Relaxed structures: MgTi3O6

The outermost plane of O on both faces of a (11-20) film of MgTi3O6 was replaced by C, N or Se. The film has 30 atoms in its cell. They relaxed, at the in-plane lattice that an earlier step gave it.

A (11-20) film of MgTi3O6, about 8 Å thick (on the ordered crystal's own axes), relaxed in PBEsol:
30
Lattice="7.5329 -0.0001 0 -0.4569 5.4667 0 0 0 20.1323" pbc="T T F"
O 4.203 4.524 6.555
O 6.933 0.978 6.733
O 1.56 2.495 6.733
Mg 3.399 2.94 7.394
Ti 5.592 4.948 7.488
Ti 1.321 0.799 7.629
Ti -0.179 2.651 7.553
O 0.066 4.587 8.148
O 5.433 2.924 8.237
O 3.034 1.02 8.481
O 0.513 1.777 9.175
O 2.939 3.654 9.269
O 5.161 5.358 9.301
Ti 4.851 3.401 9.994
Mg 0 0 10.066
Ti 3.766 0 10.066
Ti 2.225 2.066 10.139
O 1.915 0.109 10.831
O 4.137 1.812 10.864
O 6.563 3.689 10.958
O 4.042 4.446 11.651
O 1.643 2.543 11.895
O 7.01 0.88 11.985
Ti 5.755 4.668 12.503
Ti 1.484 0.519 12.645
Ti 7.255 2.816 12.58
Mg 3.677 2.527 12.738
O 5.516 2.971 13.399
O 0.143 4.489 13.399
O 2.873 0.942 13.577

A (11-20) film of MgTi3O6, about 8 Å thick (on the ordered crystal's own axes), with C for the outermost O, relaxed in PBEsol:
30
Lattice="7.5329 -0.0001 0 -0.4569 5.4667 0 0 0 20.0194" pbc="T T F"
C 3.247 5.196 6.492
C 7.19 1.353 6.768
C 0.819 1.958 6.845
Ti 2.025 0.254 7.244
Mg 2.982 3.124 7.291
Ti 5.136 0.737 7.376
O 5.055 2.608 7.962
O 0.34 4.574 8.14
Ti 7.129 2.89 8.333
O 2.915 1.158 8.615
O 5.083 5.3 8.981
O 2.806 3.684 9.281
O 0.47 1.842 9.686
Ti 4.783 3.39 9.739
Mg 0 0 10.01
Ti 3.766 0 10.01
Ti 2.293 2.076 10.28
O 6.606 3.625 10.334
O 4.27 1.782 10.739
O 1.993 0.167 11.039
O 4.161 4.309 11.404
Ti -0.053 2.576 11.686
O 6.736 0.893 11.879
O 2.021 2.859 12.058
Ti 1.94 4.73 12.644
Mg 4.094 2.342 12.728
Ti 5.051 5.212 12.775
C 6.257 3.509 13.174
C -0.114 4.114 13.252
C 3.829 0.27 13.528

A (11-20) film of MgTi3O6, about 8 Å thick (on the ordered crystal's own axes), with N for the outermost O, relaxed in PBEsol:
30
Lattice="7.5329 -0.0001 0 -0.4569 5.4667 0 0 0 20.0194" pbc="T T F"
N 1.722 1.69 6.544
N 6.396 1.133 6.701
N 3.487 4.771 6.663
Ti 1.788 5.465 7.109
Ti 0.152 2.29 7.338
Mg 3.391 2.742 7.324
Ti 5.249 5.058 7.265
O 0.315 4.279 7.404
O 5.326 3.06 8.134
O 3.003 1.013 8.63
O 0.478 1.777 9.209
O 5.123 5.322 9.228
O 2.92 3.64 9.286
Ti 5.032 3.305 9.885
Mg 0 0 10.01
Ti 3.766 0 10.01
Ti 2.044 2.161 10.134
O 4.156 1.827 10.734
O 1.953 0.145 10.791
O 6.598 3.69 10.81
O 4.073 4.453 11.389
O 1.75 2.406 11.886
O 6.761 1.188 12.616
Mg 3.685 2.725 12.695
Ti 6.924 3.176 12.681
Ti 1.827 0.409 12.754
Ti 5.288 0.002 12.91
N 0.68 4.333 13.318
N 3.589 0.696 13.356
N 5.354 3.776 13.475

A (11-20) film of MgTi3O6, about 8 Å thick (on the ordered crystal's own axes), with Se for the outermost O, relaxed in PBEsol:
30
Lattice="7.5329 -0.0001 0 -0.4569 5.4667 0 0 0 20.0194" pbc="T T F"
Se 5.46 3.319 5.596
Se 7.349 0.76 5.782
Se 1.809 3.648 6.07
Ti 1.561 0.186 7.428
Mg 3.808 2.577 7.407
Ti -0.174 2.678 7.397
Ti 5.802 4.771 7.513
O 3.132 0.916 8.282
O 0.026 4.446 8.338
O 5.58 2.804 8.487
O 0.643 1.586 8.831
O 3.045 3.621 9.183
O 5.145 5.337 9.256
Ti 2.191 2.057 9.918
Mg 0 0 10.01
Ti 3.766 0 10.01
Ti 4.885 3.409 10.101
O 1.931 0.13 10.764
O 4.031 1.845 10.836
O 6.433 3.88 11.188
O 1.496 2.663 11.532
O 7.05 1.021 11.682
O 3.944 4.551 11.738
Ti 1.274 0.695 12.507
Ti 7.25 2.789 12.623
Mg 3.268 2.889 12.613
Ti 5.516 5.28 12.591
Se 5.267 1.819 13.949
Se -0.273 4.707 14.237
Se 1.616 2.148 14.423
